Crystal record: AuSn2Bi (R3m)

The starting structure is a calculated one from the Alexandria database (agm005110293).

How was it computed?
We optimised the atoms and lattice with plane-wave r2SCAN in VASP, keeping the symmetry. We then ran MVS (VASP) on the result. For comparison we relaxed it with PBEsol (VASP) and the machine-learned potential MACE-MPA-0.

Computing times, on virtual CPUs of a shared Intel Xeon server
Method | k-points | One run
r2SCAN (VASP) | 11×11×11 | not given
r2SCAN (GPAW) | 11×11×11 | 5.3 min on 8 CPUs
PBEsol (VASP) | 11×11×11 | not given
MVS (VASP) | 11×11×11 | not given
MACE-MPA-0 | n/a | under 1 s on 1 CPU
One run is the wall time to compute the 4-atom cell from scratch, at fixed geometry with those k-points, plus any analysis of its bands, orbitals and charges, which differs between methods.

The Fermi velocity is from interpolated bands, which at times puts it 10 to 20% too low. MVS is the meta-GGA “made very simple”, a forerunner of SCAN. The density of states is a broadened average over interpolated bands, and can be 20% or more from the value at the Fermi level itself.

Where are the atoms?
The crystal is trigonal (R3m). Its primitive cell in extended XYZ format, in Å:
4
Lattice="-2.1449 3.7151 0 2.1449 3.7151 0 -2.1449 -1.2384 -6.8736" pbc="T T T"
Sn 0 4.953 -1.364
Sn -2.145 1.238 -5.449
Au -2.145 3.715 -0.006
Bi 0 2.477 -3.473

What does the calculation predict?
Property | r2SCAN | PBEsol | MACE-MPA-0 | MVS
Formation energy (eV/atom) | 0.034 | −0.053 | −0.047 | n/a
Volume per atom (Å³) | 27.39 | 26.68 | 28.06 | n/a
Bulk modulus (GPa) | n/a | n/a | 50 | n/a
Density of states at E_F (states/eV per atom) | 0.56 | 0.57 | n/a | 0.51
Highest phonon at Γ (cm⁻¹) | n/a | 124 | 112 | n/a
Mean Fermi velocity (10⁵ m/s) | 8.4 | 8.3 | n/a | 9.1

It has no band gap in r2SCAN.

What is known of its stability?
At 0 K, PBEsol finds no imaginary vibration at the zone centre. In r2SCAN it is unstable against its elements.